Relaxed structures: Hg2Mg3SSe4

A uniaxial stress strained Hg2Mg3SSe4 along [0001]. Positive strain is tensile. Indices refer to the conventional cell of the ordered crystal (R3m). The atoms and the rest of the lattice relaxed, so that the only stress is the imposed one.

Hg2Mg3SSe4 (R3m), +0.8% uniaxial strain along [0001], relaxed in HSE06 (VASP):
{"group": "R3m", "cell": {"a": 4.232, "c": 52.073}, "sites": [["Hg", "3a", 0, 0, 0.3968], ["Hg", "3a", 0, 0, 0.8011], ["Mg", "3a", 0, 0, 0.0002], ["Mg", "3a", 0, 0, 0.2015], ["Mg", "3a", 0, 0, 0.601], ["S", "3a", 0, 0, 0.0473], ["Se", "3a", 0, 0, 0.2512], ["Se", "3a", 0, 0, 0.4481], ["Se", "3a", 0, 0, 0.6505], ["Se", "3a", 0, 0, 0.8524]]}

Hg2Mg3SSe4 (R3m), +0.8% uniaxial strain along [0001], relaxed in PBEsol (VASP):
{"group": "R3m", "cell": {"a": 4.22, "c": 51.79}, "sites": [["Hg", "3a", 0, 0, 0.1991], ["Hg", "3a", 0, 0, 0.6033], ["Mg", "3a", 0, 0, 0.399], ["Mg", "3a", 0, 0, 0.7987], ["Mg", "3a", 0, 0, 0.9996], ["S", "3a", 0, 0, 0.9523], ["Se", "3a", 0, 0, 0.1479], ["Se", "3a", 0, 0, 0.3493], ["Se", "3a", 0, 0, 0.552], ["Se", "3a", 0, 0, 0.7489]]}

Hg2Mg3SSe4 (R3m), +0.8% uniaxial strain along [0001], relaxed in r2SCAN (VASP):
{"group": "R3m", "cell": {"a": 4.231, "c": 52.072}, "sites": [["Hg", "3a", 0, 0, 0.3967], ["Hg", "3a", 0, 0, 0.8014], ["Mg", "3a", 0, 0, 0.2016], ["Mg", "3a", 0, 0, 0.6009], ["Mg", "3a", 0, 0, 0], ["S", "3a", 0, 0, 0.047], ["Se", "3a", 0, 0, 0.2512], ["Se", "3a", 0, 0, 0.448], ["Se", "3a", 0, 0, 0.6505], ["Se", "3a", 0, 0, 0.8527]]}

Hg2Mg3SSe4 (R3m), +1.6% uniaxial strain along [0001], relaxed in HSE06 (VASP):
{"group": "R3m", "cell": {"a": 4.223, "c": 52.486}, "sites": [["Hg", "3a", 0, 0, 0.1988], ["Hg", "3a", 0, 0, 0.603], ["Mg", "3a", 0, 0, 0.3989], ["Mg", "3a", 0, 0, 0.7984], ["Mg", "3a", 0, 0, 0.9997], ["S", "3a", 0, 0, 0.9528], ["Se", "3a", 0, 0, 0.1478], ["Se", "3a", 0, 0, 0.3496], ["Se", "3a", 0, 0, 0.552], ["Se", "3a", 0, 0, 0.749]]}

Hg2Mg3SSe4 (R3m), +1.6% uniaxial strain along [0001], relaxed in PBEsol (VASP):
{"group": "R3m", "cell": {"a": 4.21, "c": 52.201}, "sites": [["Hg", "3a", 0, 0, 0.3969], ["Hg", "3a", 0, 0, 0.801], ["Mg", "3a", 0, 0, 0.0006], ["Mg", "3a", 0, 0, 0.2014], ["Mg", "3a", 0, 0, 0.6011], ["S", "3a", 0, 0, 0.0476], ["Se", "3a", 0, 0, 0.251], ["Se", "3a", 0, 0, 0.4479], ["Se", "3a", 0, 0, 0.6506], ["Se", "3a", 0, 0, 0.8519]]}

Hg2Mg3SSe4 (R3m), +1.6% uniaxial strain along [0001], relaxed in r2SCAN (VASP):
{"group": "R3m", "cell": {"a": 4.222, "c": 52.486}, "sites": [["Hg", "3a", 0, 0, 0.1985], ["Hg", "3a", 0, 0, 0.6031], ["Mg", "3a", 0, 0, 0.3989], ["Mg", "3a", 0, 0, 0.7982], ["Mg", "3a", 0, 0, 0.9999], ["S", "3a", 0, 0, 0.9531], ["Se", "3a", 0, 0, 0.1475], ["Se", "3a", 0, 0, 0.3497], ["Se", "3a", 0, 0, 0.5521], ["Se", "3a", 0, 0, 0.7489]]}

Hg2Mg3SSe4 (R3m), +2.4% uniaxial strain along [0001], relaxed in HSE06 (VASP):
{"group": "R3m", "cell": {"a": 4.214, "c": 52.899}, "sites": [["Hg", "3a", 0, 0, 0.1986], ["Hg", "3a", 0, 0, 0.6028], ["Mg", "3a", 0, 0, 0.3988], ["Mg", "3a", 0, 0, 0.7983], ["Mg", "3a", 0, 0, 0.9996], ["S", "3a", 0, 0, 0.9529], ["Se", "3a", 0, 0, 0.148], ["Se", "3a", 0, 0, 0.3497], ["Se", "3a", 0, 0, 0.5521], ["Se", "3a", 0, 0, 0.7491]]}

Hg2Mg3SSe4 (R3m), +2.4% uniaxial strain along [0001], relaxed in PBEsol (VASP):
{"group": "R3m", "cell": {"a": 4.201, "c": 52.613}, "sites": [["Hg", "3a", 0, 0, 0.3971], ["Hg", "3a", 0, 0, 0.8012], ["Mg", "3a", 0, 0, 0.0007], ["Mg", "3a", 0, 0, 0.2015], ["Mg", "3a", 0, 0, 0.6012], ["S", "3a", 0, 0, 0.0476], ["Se", "3a", 0, 0, 0.2508], ["Se", "3a", 0, 0, 0.4478], ["Se", "3a", 0, 0, 0.6505], ["Se", "3a", 0, 0, 0.8517]]}

Hg2Mg3SSe4 (R3m), +2.4% uniaxial strain along [0001], relaxed in r2SCAN (VASP):
{"group": "R3m", "cell": {"a": 4.212, "c": 52.899}, "sites": [["Hg", "3a", 0, 0, 0.1984], ["Hg", "3a", 0, 0, 0.6029], ["Mg", "3a", 0, 0, 0.3989], ["Mg", "3a", 0, 0, 0.7981], ["Mg", "3a", 0, 0, 0.9998], ["S", "3a", 0, 0, 0.9532], ["Se", "3a", 0, 0, 0.1476], ["Se", "3a", 0, 0, 0.3498], ["Se", "3a", 0, 0, 0.5522], ["Se", "3a", 0, 0, 0.7491]]}

Hg2Mg3SSe4 (R3m), +2.4% uniaxial strain along [0001], other dimensions held, relaxed in HSE06 (VASP):
{"group": "R3m", "cell": {"a": 4.241, "c": 52.899}, "sites": [["Hg", "3a", 0, 0, 0.1988], ["Hg", "3a", 0, 0, 0.6029], ["Mg", "3a", 0, 0, 0.3989], ["Mg", "3a", 0, 0, 0.7984], ["Mg", "3a", 0, 0, 0.9996], ["S", "3a", 0, 0, 0.9528], ["Se", "3a", 0, 0, 0.148], ["Se", "3a", 0, 0, 0.3496], ["Se", "3a", 0, 0, 0.552], ["Se", "3a", 0, 0, 0.7491]]}

Hg2Mg3SSe4 (R3m), +2.4% uniaxial strain along [0001], other dimensions held, relaxed in PBEsol (VASP):
{"group": "R3m", "cell": {"a": 4.23, "c": 52.613}, "sites": [["Hg", "3a", 0, 0, 0.199], ["Hg", "3a", 0, 0, 0.603], ["Mg", "3a", 0, 0, 0.3989], ["Mg", "3a", 0, 0, 0.7987], ["Mg", "3a", 0, 0, 0.9993], ["S", "3a", 0, 0, 0.9523], ["Se", "3a", 0, 0, 0.1482], ["Se", "3a", 0, 0, 0.3494], ["Se", "3a", 0, 0, 0.5521], ["Se", "3a", 0, 0, 0.7491]]}

Hg2Mg3SSe4 (R3m), +2.4% uniaxial strain along [0001], other dimensions held, relaxed in r2SCAN (VASP):
{"group": "R3m", "cell": {"a": 4.241, "c": 52.899}, "sites": [["Hg", "3a", 0, 0, 0.397], ["Hg", "3a", 0, 0, 0.8015], ["Mg", "3a", 0, 0, 0.0002], ["Mg", "3a", 0, 0, 0.2017], ["Mg", "3a", 0, 0, 0.6011], ["S", "3a", 0, 0, 0.0469], ["Se", "3a", 0, 0, 0.251], ["Se", "3a", 0, 0, 0.4479], ["Se", "3a", 0, 0, 0.6503], ["Se", "3a", 0, 0, 0.8524]]}
